Relaxed structures: Ca4Au5In

Films of Ca4Au5In with (110) faces were cut to different thicknesses. Each has the bulk's composition, and bare surfaces. The in-plane lattice was held at the bulk's, and all atoms relaxed.

The (110) surface of Ca4Au5In (P4/mmm), 5.0 Å film, relaxed in r2SCAN:
20
Lattice="17.5705 0 0 0 5.0952 0 0 0 15.523" pbc="T T F"
In 8.785 2.548 6.126
Ca 1.877 2.548 6.391
Ca 5.591 2.548 6.358
Ca 11.979 2.548 6.358
Ca 15.694 2.548 6.391
Au 7.317 0 6.761
Au 10.253 0 6.761
Au 0 0 6.856
Au 3.703 0 6.852
Au 13.868 0 6.852
Au 0 2.548 8.667
Au 3.703 2.548 8.671
Au 13.868 2.548 8.671
Au 7.317 2.548 8.762
Au 10.253 2.548 8.762
Ca 1.877 0 9.132
Ca 15.694 0 9.132
Ca 5.591 0 9.165
Ca 11.979 0 9.165
In 8.785 0 9.397

The (110) surface of Ca4Au5In (P4/mmm), 5.0 Å film, relaxed in PBEsol:
20
Lattice="17.3739 0 0 0 5.0458 0 0 0 15.523" pbc="T T F"
In 8.687 2.523 6.143
Ca 5.525 2.523 6.345
Ca 11.849 2.523 6.345
Ca 1.859 2.523 6.396
Ca 15.515 2.523 6.396
Au 7.233 0 6.79
Au 10.141 0 6.79
Au 0 0 6.884
Au 3.69 0 6.88
Au 13.684 0 6.88
Au 0 2.523 8.639
Au 3.69 2.523 8.643
Au 13.684 2.523 8.643
Au 7.233 2.523 8.733
Au 10.141 2.523 8.733
Ca 1.859 0 9.127
Ca 15.515 0 9.127
Ca 5.525 0 9.178
Ca 11.849 0 9.178
In 8.687 0 9.38

The (110) surface of Ca4Au5In (P4/mmm), 7.6 Å film, relaxed in r2SCAN:
30
Lattice="17.5705 0 0 0 5.0952 0 0 0 18.046" pbc="T T F"
Ca 5.536 2.548 6.4
In 8.785 2.548 6.431
Ca 12.034 2.548 6.4
Au 7.245 0 6.549
Au 10.325 0 6.549
Ca 1.852 2.548 6.528
Ca 15.719 2.548 6.528
Au 0 0 6.704
Au 3.676 0 6.68
Au 13.895 0 6.68
Ca 1.847 0 9.023
Ca 5.508 0 9.023
In 8.785 0 9.023
Ca 12.063 0 9.023
Ca 15.724 0 9.023
Au 0 2.548 9.023
Au 3.715 2.548 9.023
Au 7.236 2.548 9.023
Au 10.335 2.548 9.023
Au 13.855 2.548 9.023
Au 0 0 11.342
Au 3.676 0 11.366
Au 13.895 0 11.366
Au 7.245 0 11.497
Au 10.325 0 11.497
Ca 1.852 2.548 11.518
Ca 15.719 2.548 11.518
Ca 5.536 2.548 11.646
In 8.785 2.548 11.615
Ca 12.034 2.548 11.646

The (110) surface of Ca4Au5In (P4/mmm), 7.6 Å film, relaxed in PBEsol:
30
Lattice="17.3739 0 0 0 5.0458 0 0 0 18.046" pbc="T T F"
Ca 5.468 2.523 6.414
Ca 11.906 2.523 6.414
Ca 1.832 2.523 6.547
In 8.687 2.523 6.461
Ca 15.542 2.523 6.547
Au 7.173 0 6.573
Au 10.201 0 6.573
Au 0 0 6.738
Au 3.648 0 6.708
Au 13.726 0 6.708
Ca 1.831 0 9.023
Ca 5.446 0 9.023
In 8.687 0 9.023
Ca 11.928 0 9.023
Ca 15.543 0 9.023
Au 0 2.523 9.023
Au 3.683 2.523 9.023
Au 7.148 2.523 9.023
Au 10.226 2.523 9.023
Au 13.691 2.523 9.023
Au 0 0 11.308
Au 3.648 0 11.338
Au 13.726 0 11.338
Au 7.173 0 11.473
Au 10.201 0 11.473
Ca 1.832 2.523 11.499
Ca 15.542 2.523 11.499
Ca 5.468 2.523 11.632
In 8.687 2.523 11.585
Ca 11.906 2.523 11.632

The (110) surface of Ca4Au5In (P4/mmm), 10.1 Å film, relaxed in r2SCAN:
40
Lattice="17.5705 0 0 0 5.0952 0 0 0 20.569" pbc="T T F"
Ca 5.542 2.548 6.318
In 8.785 2.548 6.307
Ca 12.029 2.548 6.318
Ca 1.839 2.548 6.411
Ca 15.731 2.548 6.411
Au 7.31 0 6.649
Au 10.26 0 6.649
Au 3.626 0 6.726
Au 13.944 0 6.726
Au 0 0 6.752
Au 0 2.548 8.838
Au 3.67 2.548 8.789
Au 7.212 2.548 8.846
Au 10.359 2.548 8.846
Au 13.901 2.548 8.789
Ca 1.84 0 9.102
Ca 5.476 0 9.05
Ca 12.095 0 9.05
Ca 15.731 0 9.102
In 8.785 0 9.22
In 8.785 2.548 11.349
Ca 1.84 2.548 11.467
Ca 5.476 2.548 11.519
Ca 12.095 2.548 11.519
Ca 15.731 2.548 11.467
Au 0 0 11.731
Au 7.212 0 11.723
Au 10.359 0 11.723
Au 3.67 0 11.78
Au 13.901 0 11.78
Au 0 2.548 13.817
Au 3.626 2.548 13.843
Au 13.944 2.548 13.843
Au 7.31 2.548 13.92
Au 10.26 2.548 13.92
Ca 1.839 0 14.158
Ca 15.731 0 14.158
Ca 5.542 0 14.251
In 8.785 0 14.262
Ca 12.029 0 14.251

The (110) surface of Ca4Au5In (P4/mmm), 10.1 Å film, relaxed in PBEsol:
40
Lattice="17.3739 0 0 0 5.0458 0 0 0 20.569" pbc="T T F"
Ca 5.47 2.523 6.336
In 8.687 2.523 6.305
Ca 11.904 2.523 6.336
Ca 1.816 2.523 6.429
Ca 15.557 2.523 6.429
Au 7.235 0 6.701
Au 10.138 0 6.701
Au 0 0 6.807
Au 3.592 0 6.781
Au 13.782 0 6.781
Au 0 2.523 8.83
Au 3.637 2.523 8.776
Au 7.141 2.523 8.823
Au 10.233 2.523 8.823
Au 13.737 2.523 8.776
Ca 1.82 0 9.124
Ca 5.415 0 9.078
Ca 11.959 0 9.078
Ca 15.554 0 9.124
In 8.687 0 9.245
In 8.687 2.523 11.324
Ca 1.82 2.523 11.445
Ca 15.554 2.523 11.445
Ca 5.415 2.523 11.491
Ca 11.959 2.523 11.491
Au 0 0 11.739
Au 7.141 0 11.746
Au 10.233 0 11.746
Au 3.637 0 11.793
Au 13.737 0 11.793
Au 0 2.523 13.762
Au 3.592 2.523 13.788
Au 13.782 2.523 13.788
Au 7.235 2.523 13.868
Au 10.138 2.523 13.868
Ca 1.816 0 14.14
Ca 15.557 0 14.14
Ca 5.47 0 14.233
Ca 11.904 0 14.233
In 8.687 0 14.264
